Relaxed structures: SiO2

Films of SiO2 with (010) faces were cut to different thicknesses. Each has the bulk's composition, and bare surfaces. The in-plane lattice was held at the bulk's, and all atoms relaxed.

The (010) surface of SiO2 (Cc), 4.4 Å film, relaxed in r2SCAN (VASP):
12
Lattice="8.2712 -0.0383 0 -0.1574 5.0744 0 0 0 16.5337" pbc="T T F"
O 5.606 1.055 7.15
O 2.111 3.632 7.15
O 7.994 2.325 7.593
Si 6.479 2.118 8.086
Si 1.238 2.57 8.086
O 1.83 1.085 8.267
O 5.887 3.603 8.267
Si 5.452 0.013 8.447
Si 2.265 4.674 8.448
O 3.78 4.881 8.94
O 6.326 1.076 9.383
O 1.392 3.612 9.384

The (010) surface of SiO2 (Cc), 8.7 Å film, relaxed in r2SCAN (VASP):
24
Lattice="8.2712 -0.0383 0 -0.1574 5.0744 0 0 0 20.9001" pbc="T T F"
O 5.194 1.71 6.813
O 7.916 1.961 7.376
O 1.836 3.642 7.543
Si 1.134 2.242 7.685
Si 6.247 2.082 7.856
O 2.087 1.093 8.137
O 6.32 3.596 8.503
Si 2.353 4.695 8.7
O 3.903 4.611 8.979
O 6.276 1.085 9.202
Si 5.49 4.682 9.325
O 1.448 4.32 9.973
O 5.584 4.3 10.927
Si 1.354 4.701 11.576
O 2.14 1.104 11.698
O 8.039 4.592 11.921
Si 6.488 4.676 12.2
O 2.185 3.615 12.397
O 6.223 1.074 12.763
Si 2.111 2.101 13.044
Si 5.269 2.222 13.215
O 5.971 3.623 13.357
O 3.781 1.98 13.524
O 1.059 1.729 14.087

The (010) surface of SiO2 (Cc), 13.1 Å film, relaxed in r2SCAN (VASP):
36
Lattice="8.2712 -0.0383 0 -0.1574 5.0744 0 0 0 25.2666" pbc="T T F"
O 5.111 1.838 6.797
O 7.869 1.975 7.274
O 1.782 3.627 7.58
Si 1.074 2.227 7.656
Si 6.21 2.125 7.819
O 1.998 1.075 8.163
O 6.347 3.614 8.514
Si 2.35 4.692 8.696
O 3.91 4.638 8.888
O 6.278 1.096 9.129
Si 5.486 4.704 9.308
O 1.535 4.325 10.034
O 5.51 4.362 10.905
Si 1.27 4.633 11.609
O 1.906 1.072 11.894
O 7.973 4.414 11.888
Si 6.409 4.627 12.209
O 2.133 3.608 12.498
O 6.347 1.052 12.769
Si 2.352 2.109 13.057
O 3.916 1.896 13.378
O 5.963 3.59 13.373
Si 5.484 2.077 13.657
O 1.453 1.844 14.362
O 5.749 1.769 15.233
Si 1.429 2.186 15.959
O 2.063 3.652 16.138
O 8.124 2.081 16.379
Si 6.565 2.135 16.571
O 2.29 1.096 16.753
O 6.055 3.593 17.104
Si 1.996 4.681 17.448
Si 5.131 4.745 17.611
O 5.996 1.071 17.686
O 3.655 4.531 17.992
O 0.896 4.394 18.469
